Relaxed structures: Co3NiAl4

In Co3NiAl4, one Ni atom in 4 was replaced by B or Mn. All runs used one cell of 32 atoms, in which the atoms and the lattice relaxed.

B substituting for Ni in Co3NiAl4 (Im-3m), 1 in 4, spin-polarized, relaxed in PBE:
{"group": "Fm-3m", "cell": {"a": 11.428}, "sites": [["Al", "32f", 0.1227, 0.1227, 0.3773], ["Al", "32f", 0.1254, 0.1254, 0.1254], ["B", "4b", 0, 0, 0.5], ["Co", "24d", 0, 0.25, 0.25], ["Co", "24e", 0, 0, 0.248], ["Ni", "4a", 0, 0, 0], ["Ni", "8c", 0.25, 0.25, 0.25]]}

Mn substituting for Ni in Co3NiAl4 (Im-3m), 1 in 4, spin-polarized, relaxed in PBE:
{"group": "Fm-3m", "cell": {"a": 11.459}, "sites": [["Al", "32f", 0.1239, 0.1239, 0.3761], ["Al", "32f", 0.1256, 0.1256, 0.1256], ["Co", "24d", 0, 0.25, 0.25], ["Co", "24e", 0, 0, 0.2473], ["Mn", "4b", 0, 0, 0.5], ["Ni", "4a", 0, 0, 0], ["Ni", "8c", 0.25, 0.25, 0.25]]}
